Relaxed structures: PtSi

Films of PtSi with (010) faces were cut to different thicknesses. Each has the bulk's composition, and bare surfaces. The in-plane lattice was held at the bulk's, and all atoms relaxed.

The (010) surface of PtSi (Pnma), 7.2 Å film, relaxed in PBEsol (Quantum ESPRESSO):
16
Lattice="5.9176 0 0 0 5.5666 0 0 0 18.4144" pbc="T T F"
Si 2.57 0.993 6.515
Si 0.389 3.776 6.515
Pt 4.745 0.058 6.703
Pt 4.131 2.841 6.703
Pt 1.179 0.004 8.279
Si 5.429 1.757 8.322
Pt 1.78 2.787 8.279
Si 3.447 4.541 8.322
Si 2.47 1.026 10.092
Pt 4.138 2.78 10.136
Si 0.488 3.809 10.092
Pt 4.739 5.563 10.136
Pt 1.787 2.726 11.712
Pt 1.172 5.509 11.712
Si 5.529 1.79 11.899
Si 3.348 4.574 11.899
